Crystal record: LaY3Si6N8O6 (Cm)

This crystal was derived from Y2Si3N4O3 (P-421m) by replacing 25% of the Y by Sc in an ordered pattern, then replacing Sc by La.

Structure relaxed by PBEsol in the program VASP. Relaxed separately: the machine-learned potential MACE-MPA-0.

Computing times, on virtual CPUs of a shared server
Method | k-points | One run
PBEsol (VASP) | 3×3×5 | 8.1 min on 1 CPU
MACE-MPA-0 | n/a | under 1 s on 1 CPU
One run is the wall time to compute the 24-atom cell from scratch, at fixed geometry with those k-points, plus any analysis of its bands, orbitals and charges, which differs between methods.

Band gap (eV): PBEsol gives 2.77
Formation energy (eV/atom): PBEsol gives −2.226, MACE-MPA-0 gives −2.193
Volume per atom (Å³): PBEsol gives 11.96, MACE-MPA-0 gives 12.26
Bulk modulus (GPa): MACE-MPA-0 gives 165
Harmonic-mean electron mass (m_e): PBEsol gives 0.704
Harmonic-mean hole mass (m_e): PBEsol gives 1.39

In PBEsol the gap is indirect; the valence edge is mainly N p.

At 0 K, MACE-MPA-0 finds no imaginary vibration in a supercell of 48 atoms.

The crystal is monoclinic, Cm (No. 8), with a = 10.843 Å, b = 10.739 Å, c = 4.931 Å, β = 90.5°. Its sites are N 4b (0.3017, 0.3713, 0.196), 4b (0.2071, 0.1282, 0.211), 4b (0.1223, 0.2919, 0.800), 4b (0.3680, 0.2041, 0.782); O 2a (0.8814, 0, 0.717), 4b (0.4955, 0.1362, 0.281), 2a (0.4933, 0, 0.830), 2a (0.0044, 0, 0.189), 2a (0.1349, 0, 0.722); Si 2a (0.8621, 0, 0.049), 4b (0.4944, 0.1478, 0.947), 2a (0.1481, 0, 0.057), 4b (0.2495, 0.2487, 0.997); La 2a (0.6695, 0, 0.498); Y 4b (0.0006, 0.1693, 0.504), 2a (0.3281, 0, 0.502). La has 4 N at 2.49 to 2.74 and 4 O at 2.53 to 2.61 Å.